Relaxed structures: Cd2Hg3ZnS6

In Cd2Hg3ZnS6, a fraction x of the Hg atoms was replaced by Mg. Every composition used one cell of 12 atoms with 3 of these sites, and the atoms and the lattice relaxed.

Cd2Hg3ZnS6 (Cm), relaxed in HSE06 (our DFT code):
{"group": "Cm", "cell": {"a": 15.237, "b": 4.115, "c": 9.817, "beta": 105.26}, "sites": [["Cd", "2a", 0.1077, 0.5, 0.7192], ["Cd", "2a", 0.2789, 0, 0.0607], ["Hg", "2a", 0.0537, 0.5, 0.117], ["Hg", "2a", 0.2276, 0, 0.4395], ["Hg", "2a", 0.3887, 0.5, 0.7728], ["S", "2a", 0.0101, 0, 0.6365], ["S", "2a", 0.0647, 0, 0.274], ["S", "2a", 0.1792, 0.5, 0.9865], ["S", "2a", 0.2345, 0.5, 0.5947], ["S", "2a", 0.3604, 0, 0.3255], ["S", "2a", 0.4024, 0, 0.9296], ["Zn", "2a", 0.4461, 0.5, 0.39]]}

Cd2Hg3ZnS6 (Cm), relaxed in GAM (VASP):
{"group": "Cm", "cell": {"a": 15.598, "b": 4.204, "c": 10.03, "beta": 105.45}, "sites": [["Cd", "2a", 0.1076, 0.5, 0.7186], ["Cd", "2a", 0.2788, 0, 0.0611], ["Hg", "2a", 0.0533, 0.5, 0.1165], ["Hg", "2a", 0.2284, 0, 0.4394], ["Hg", "2a", 0.3884, 0.5, 0.7722], ["S", "2a", 0.0103, 0, 0.6355], ["S", "2a", 0.0635, 0, 0.2748], ["S", "2a", 0.1795, 0.5, 0.9863], ["S", "2a", 0.2339, 0.5, 0.5949], ["S", "2a", 0.3615, 0, 0.3259], ["S", "2a", 0.4015, 0, 0.9296], ["Zn", "2a", 0.4475, 0.5, 0.3912]]}

Cd2Hg3ZnS6 (Cm), relaxed in r2SCAN+D4 (our DFT code):
{"group": "Cm", "cell": {"a": 15.18, "b": 4.086, "c": 9.779, "beta": 105.4}, "sites": [["Cd", "2a", 0.1073, 0.5, 0.7197], ["Cd", "2a", 0.279, 0, 0.0614], ["Hg", "2a", 0.0537, 0.5, 0.1175], ["Hg", "2a", 0.229, 0, 0.4377], ["Hg", "2a", 0.3883, 0.5, 0.7715], ["S", "2a", 0.0096, 0, 0.635], ["S", "2a", 0.0643, 0, 0.2761], ["S", "2a", 0.179, 0.5, 0.9867], ["S", "2a", 0.2333, 0.5, 0.5945], ["S", "2a", 0.3622, 0, 0.3258], ["S", "2a", 0.4019, 0, 0.9299], ["Zn", "2a", 0.4465, 0.5, 0.3902]]}

Cd2Hg3ZnS6 (Cm), relaxed in WC (SIESTA):
{"group": "Cm", "cell": {"a": 15.211, "b": 4.106, "c": 9.795, "beta": 105.35}, "sites": [["Cd", "2a", 0.1081, 0.5, 0.7198], ["Cd", "2a", 0.2789, 0, 0.0606], ["Hg", "2a", 0.0531, 0.5, 0.1171], ["Hg", "2a", 0.2282, 0, 0.4384], ["Hg", "2a", 0.3882, 0.5, 0.7719], ["S", "2a", 0.0106, 0, 0.6373], ["S", "2a", 0.0649, 0, 0.2748], ["S", "2a", 0.1792, 0.5, 0.987], ["S", "2a", 0.2336, 0.5, 0.5941], ["S", "2a", 0.3613, 0, 0.325], ["S", "2a", 0.4016, 0, 0.9294], ["Zn", "2a", 0.4465, 0.5, 0.3905]]}

Cd2MgHg2ZnS6 (Cm), relaxed in PBEsol (our DFT code):
{"group": "Cm", "cell": {"a": 15.005, "b": 4.053, "c": 9.639, "beta": 105.45}, "sites": [["Cd", "2a", 0.1088, 0.5, 0.7222], ["Cd", "2a", 0.278, 0, 0.0601], ["Hg", "2a", 0.2248, 0, 0.4352], ["Hg", "2a", 0.3909, 0.5, 0.7748], ["Mg", "2a", 0.0531, 0.5, 0.1182], ["S", "2a", 0.0112, 0, 0.6346], ["S", "2a", 0.0622, 0, 0.2637], ["S", "2a", 0.1756, 0.5, 0.9922], ["S", "2a", 0.2351, 0.5, 0.5956], ["S", "2a", 0.3616, 0, 0.3264], ["S", "2a", 0.4056, 0, 0.936], ["Zn", "2a", 0.4471, 0.5, 0.387]]}

Cd2MgHg2ZnS6 (Cm), relaxed in GAM (VASP):
{"group": "Cm", "cell": {"a": 15.418, "b": 4.158, "c": 9.895, "beta": 105.29}, "sites": [["Cd", "2a", 0.1077, 0.5, 0.7229], ["Cd", "2a", 0.2771, 0, 0.0601], ["Hg", "2a", 0.225, 0, 0.4364], ["Hg", "2a", 0.3908, 0.5, 0.7762], ["Mg", "2a", 0.0528, 0.5, 0.1178], ["S", "2a", 0.0109, 0, 0.6327], ["S", "2a", 0.0623, 0, 0.2576], ["S", "2a", 0.1734, 0.5, 0.9942], ["S", "2a", 0.2349, 0.5, 0.5974], ["S", "2a", 0.3622, 0, 0.3254], ["S", "2a", 0.4078, 0, 0.9404], ["Zn", "2a", 0.4491, 0.5, 0.3849]]}

Cd2MgHg2ZnS6 (Cm), relaxed in r2SCAN+D4 (our DFT code):
{"group": "Cm", "cell": {"a": 15.077, "b": 4.062, "c": 9.673, "beta": 105.37}, "sites": [["Cd", "2a", 0.1086, 0.5, 0.7235], ["Cd", "2a", 0.2781, 0, 0.0601], ["Hg", "2a", 0.225, 0, 0.4342], ["Hg", "2a", 0.3907, 0.5, 0.7738], ["Mg", "2a", 0.0527, 0.5, 0.1184], ["S", "2a", 0.0111, 0, 0.6336], ["S", "2a", 0.0622, 0, 0.2622], ["S", "2a", 0.1748, 0.5, 0.9938], ["S", "2a", 0.2346, 0.5, 0.596], ["S", "2a", 0.3623, 0, 0.3265], ["S", "2a", 0.4064, 0, 0.9372], ["Zn", "2a", 0.4476, 0.5, 0.3865]]}

Cd2MgHg2ZnS6 (Cm), relaxed in WC (SIESTA):
{"group": "Cm", "cell": {"a": 15.109, "b": 4.088, "c": 9.706, "beta": 105.45}, "sites": [["Cd", "2a", 0.1093, 0.5, 0.7221], ["Cd", "2a", 0.278, 0, 0.0598], ["Hg", "2a", 0.2241, 0, 0.4354], ["Hg", "2a", 0.3912, 0.5, 0.7752], ["Mg", "2a", 0.053, 0.5, 0.1182], ["S", "2a", 0.012, 0, 0.6358], ["S", "2a", 0.0622, 0, 0.2627], ["S", "2a", 0.1758, 0.5, 0.9922], ["S", "2a", 0.2351, 0.5, 0.5955], ["S", "2a", 0.3609, 0, 0.3258], ["S", "2a", 0.4054, 0, 0.936], ["Zn", "2a", 0.4468, 0.5, 0.3871]]}

Cd2Mg2HgZnS6 (Cm), relaxed in PBEsol (our DFT code):
{"group": "Cm", "cell": {"a": 14.879, "b": 4.029, "c": 9.575, "beta": 105.27}, "sites": [["Cd", "2a", 0.1058, 0.5, 0.721], ["Cd", "2a", 0.2807, 0, 0.056], ["Hg", "2a", 0.2268, 0, 0.4392], ["Mg", "2a", 0.0525, 0.5, 0.1175], ["Mg", "2a", 0.3886, 0.5, 0.7761], ["S", "2a", 0.0053, 0, 0.6381], ["S", "2a", 0.0638, 0, 0.2656], ["S", "2a", 0.1767, 0.5, 0.9918], ["S", "2a", 0.2373, 0.5, 0.6027], ["S", "2a", 0.3619, 0, 0.324], ["S", "2a", 0.4071, 0, 0.9253], ["Zn", "2a", 0.4475, 0.5, 0.3886]]}

Cd2Mg2HgZnS6 (Cm), relaxed in r2SCAN (our DFT code):
{"group": "Cm", "cell": {"a": 15.004, "b": 4.05, "c": 9.625, "beta": 105.2}, "sites": [["Cd", "2a", 0.106, 0.5, 0.7212], ["Cd", "2a", 0.2808, 0, 0.0557], ["Hg", "2a", 0.2262, 0, 0.4383], ["Mg", "2a", 0.0519, 0.5, 0.1168], ["Mg", "2a", 0.3891, 0.5, 0.7761], ["S", "2a", 0.0049, 0, 0.6384], ["S", "2a", 0.0632, 0, 0.2641], ["S", "2a", 0.176, 0.5, 0.9932], ["S", "2a", 0.2385, 0.5, 0.6045], ["S", "2a", 0.3622, 0, 0.3241], ["S", "2a", 0.4076, 0, 0.9246], ["Zn", "2a", 0.4476, 0.5, 0.3889]]}

Cd2Mg2HgZnS6 (Cm), relaxed in r2SCAN+D4 (our DFT code):
{"group": "Cm", "cell": {"a": 14.953, "b": 4.034, "c": 9.589, "beta": 105.22}, "sites": [["Cd", "2a", 0.106, 0.5, 0.7214], ["Cd", "2a", 0.2809, 0, 0.0555], ["Hg", "2a", 0.2263, 0, 0.438], ["Mg", "2a", 0.0519, 0.5, 0.117], ["Mg", "2a", 0.3891, 0.5, 0.7761], ["S", "2a", 0.0048, 0, 0.6384], ["S", "2a", 0.0632, 0, 0.2642], ["S", "2a", 0.176, 0.5, 0.9935], ["S", "2a", 0.2384, 0.5, 0.6046], ["S", "2a", 0.3623, 0, 0.324], ["S", "2a", 0.4077, 0, 0.9246], ["Zn", "2a", 0.4476, 0.5, 0.3888]]}

Cd2Mg2HgZnS6 (Cm), relaxed in WC (SIESTA):
{"group": "Cm", "cell": {"a": 14.982, "b": 4.064, "c": 9.64, "beta": 105.22}, "sites": [["Cd", "2a", 0.1055, 0.5, 0.7218], ["Cd", "2a", 0.2813, 0, 0.055], ["Hg", "2a", 0.2264, 0, 0.4396], ["Mg", "2a", 0.0529, 0.5, 0.1179], ["Mg", "2a", 0.3879, 0.5, 0.7758], ["S", "2a", 0.0056, 0, 0.6393], ["S", "2a", 0.0639, 0, 0.2649], ["S", "2a", 0.1774, 0.5, 0.9921], ["S", "2a", 0.2368, 0.5, 0.6027], ["S", "2a", 0.3614, 0, 0.3231], ["S", "2a", 0.4077, 0, 0.925], ["Zn", "2a", 0.4472, 0.5, 0.3887]]}

Cd2Mg3ZnS6 (Cm), relaxed in PBEsol (our DFT code):
{"group": "Cm", "cell": {"a": 14.743, "b": 4.007, "c": 9.519, "beta": 104.69}, "sites": [["Cd", "2a", 0.1095, 0.5, 0.7184], ["Cd", "2a", 0.2802, 0, 0.0609], ["Mg", "2a", 0.051, 0.5, 0.1177], ["Mg", "2a", 0.2239, 0, 0.4422], ["Mg", "2a", 0.388, 0.5, 0.7746], ["S", "2a", 0.0075, 0, 0.6382], ["S", "2a", 0.0676, 0, 0.2697], ["S", "2a", 0.1761, 0.5, 0.99], ["S", "2a", 0.2395, 0.5, 0.5915], ["S", "2a", 0.3582, 0, 0.3293], ["S", "2a", 0.4061, 0, 0.9253], ["Zn", "2a", 0.4464, 0.5, 0.3883]]}

Cd2Mg3ZnS6 (Cm), relaxed in r2SCAN (our DFT code):
{"group": "Cm", "cell": {"a": 14.832, "b": 4.025, "c": 9.571, "beta": 104.77}, "sites": [["Cd", "2a", 0.1097, 0.5, 0.7184], ["Cd", "2a", 0.2805, 0, 0.0606], ["Mg", "2a", 0.051, 0.5, 0.1177], ["Mg", "2a", 0.2238, 0, 0.4424], ["Mg", "2a", 0.3881, 0.5, 0.7742], ["S", "2a", 0.0069, 0, 0.6384], ["S", "2a", 0.0678, 0, 0.2694], ["S", "2a", 0.1755, 0.5, 0.9909], ["S", "2a", 0.24, 0.5, 0.5911], ["S", "2a", 0.3576, 0, 0.33], ["S", "2a", 0.4067, 0, 0.9246], ["Zn", "2a", 0.4464, 0.5, 0.3884]]}

Cd2Mg3ZnS6 (Cm), relaxed in GAM (VASP):
{"group": "Cm", "cell": {"a": 15.02, "b": 4.07, "c": 9.679, "beta": 104.94}, "sites": [["Cd", "2a", 0.1101, 0.5, 0.7178], ["Cd", "2a", 0.2805, 0, 0.0596], ["Mg", "2a", 0.0512, 0.5, 0.1175], ["Mg", "2a", 0.2237, 0, 0.4431], ["Mg", "2a", 0.3885, 0.5, 0.7742], ["S", "2a", 0.0061, 0, 0.6398], ["S", "2a", 0.0684, 0, 0.2683], ["S", "2a", 0.1744, 0.5, 0.9921], ["S", "2a", 0.2412, 0.5, 0.5904], ["S", "2a", 0.3558, 0, 0.3308], ["S", "2a", 0.4076, 0, 0.9235], ["Zn", "2a", 0.4464, 0.5, 0.389]]}

Cd2Mg3ZnS6 (Cm), relaxed in r2SCAN+D4 (our DFT code):
{"group": "Cm", "cell": {"a": 14.779, "b": 4.01, "c": 9.538, "beta": 104.75}, "sites": [["Cd", "2a", 0.1098, 0.5, 0.7185], ["Cd", "2a", 0.2806, 0, 0.0606], ["Mg", "2a", 0.0509, 0.5, 0.1178], ["Mg", "2a", 0.2238, 0, 0.4422], ["Mg", "2a", 0.3881, 0.5, 0.7743], ["S", "2a", 0.0068, 0, 0.6384], ["S", "2a", 0.0678, 0, 0.2694], ["S", "2a", 0.1754, 0.5, 0.991], ["S", "2a", 0.2401, 0.5, 0.591], ["S", "2a", 0.3576, 0, 0.33], ["S", "2a", 0.4067, 0, 0.9246], ["Zn", "2a", 0.4463, 0.5, 0.3883]]}

Cd2Mg3ZnS6 (Cm), relaxed in WC (SIESTA):
{"group": "Cm", "cell": {"a": 14.838, "b": 4.043, "c": 9.586, "beta": 104.53}, "sites": [["Cd", "2a", 0.1097, 0.5, 0.7186], ["Cd", "2a", 0.2801, 0, 0.0604], ["Mg", "2a", 0.0508, 0.5, 0.1177], ["Mg", "2a", 0.2235, 0, 0.4424], ["Mg", "2a", 0.3877, 0.5, 0.775], ["S", "2a", 0.0081, 0, 0.6392], ["S", "2a", 0.0679, 0, 0.2691], ["S", "2a", 0.1765, 0.5, 0.9899], ["S", "2a", 0.2395, 0.5, 0.5914], ["S", "2a", 0.3578, 0, 0.3286], ["S", "2a", 0.4062, 0, 0.9252], ["Zn", "2a", 0.4462, 0.5, 0.3885]]}
